Relaxed structures: Zr2ZnAl

In Zr2ZnAl, every Zn atom was replaced by Cu or Ag. Each began in the structure of Zr2ZnAl, and the atoms and the lattice relaxed within its symmetry.

Zr2ZnAl (I4/mmm), relaxed in TM (VASP):
{"group": "I4/mmm", "cell": {"a": 4.318, "c": 7.931}, "sites": [["Al", "2b", 0, 0, 0.5], ["Zn", "2a", 0, 0, 0], ["Zr", "4d", 0, 0.5, 0.25]]}

Zr2ZnAl (I4/mmm), relaxed in AM05 (SIESTA):
{"group": "I4/mmm", "cell": {"a": 4.265, "c": 8.015}, "sites": [["Al", "2b", 0, 0, 0.5], ["Zn", "2a", 0, 0, 0], ["Zr", "4d", 0, 0.5, 0.25]]}

Zr2CuAl (I4/mmm), unstable to distortion according to a learned potential, relaxed in PBEsol (our DFT code):
{"group": "I4/mmm", "cell": {"a": 4.269, "c": 7.774}, "sites": [["Al", "2b", 0, 0, 0.5], ["Cu", "2a", 0, 0, 0], ["Zr", "4d", 0, 0.5, 0.25]]}

Zr2CuAl (I4/mmm), unstable to distortion according to a learned potential, relaxed in TM (VASP):
{"group": "I4/mmm", "cell": {"a": 4.388, "c": 7.477}, "sites": [["Al", "2b", 0, 0, 0.5], ["Cu", "2a", 0, 0, 0], ["Zr", "4d", 0, 0.5, 0.25]]}

Zr2CuAl (I4/mmm), unstable to distortion according to a learned potential, relaxed in AM05 (SIESTA):
{"group": "I4/mmm", "cell": {"a": 4.266, "c": 7.772}, "sites": [["Al", "2b", 0, 0, 0.5], ["Cu", "2a", 0, 0, 0], ["Zr", "4d", 0, 0.5, 0.25]]}

Zr2AgAl (I4/mmm), relaxed in TM (VASP):
{"group": "I4/mmm", "cell": {"a": 4.366, "c": 8.087}, "sites": [["Ag", "2a", 0, 0, 0], ["Al", "2b", 0, 0, 0.5], ["Zr", "4d", 0, 0.5, 0.25]]}

Zr2AgAl (I4/mmm), relaxed in AM05 (SIESTA):
{"group": "I4/mmm", "cell": {"a": 4.289, "c": 8.264}, "sites": [["Ag", "2a", 0, 0, 0], ["Al", "2b", 0, 0, 0.5], ["Zr", "4d", 0, 0.5, 0.25]]}

Zr2AgAl (I4/mmm), held on the lattice of Zr2ZnAl, relaxed in r2SCAN (our DFT code):
{"group": "I4/mmm", "cell": {"a": 4.335, "c": 8.003}, "sites": [["Ag", "2a", 0, 0, 0], ["Al", "2b", 0, 0, 0.5], ["Zr", "4d", 0, 0.5, 0.25]]}

Zr2AgAl (I4/mmm), held on the lattice of Zr2ZnAl, relaxed in PBEsol (our DFT code):
{"group": "I4/mmm", "cell": {"a": 4.271, "c": 8.012}, "sites": [["Ag", "2a", 0, 0, 0], ["Al", "2b", 0, 0, 0.5], ["Zr", "4d", 0, 0.5, 0.25]]}

Zr2AgAl (I4/mmm), held on the lattice of Zr2ZnAl, relaxed in TM (VASP):
{"group": "I4/mmm", "cell": {"a": 4.318, "c": 7.931}, "sites": [["Ag", "2a", 0, 0, 0], ["Al", "2b", 0, 0, 0.5], ["Zr", "4d", 0, 0.5, 0.25]]}

Zr2AgAl (I4/mmm), held on the lattice of Zr2ZnAl, relaxed in AM05 (SIESTA):
{"group": "I4/mmm", "cell": {"a": 4.264, "c": 8.015}, "sites": [["Ag", "2a", 0, 0, 0], ["Al", "2b", 0, 0, 0.5], ["Zr", "4d", 0, 0.5, 0.25]]}
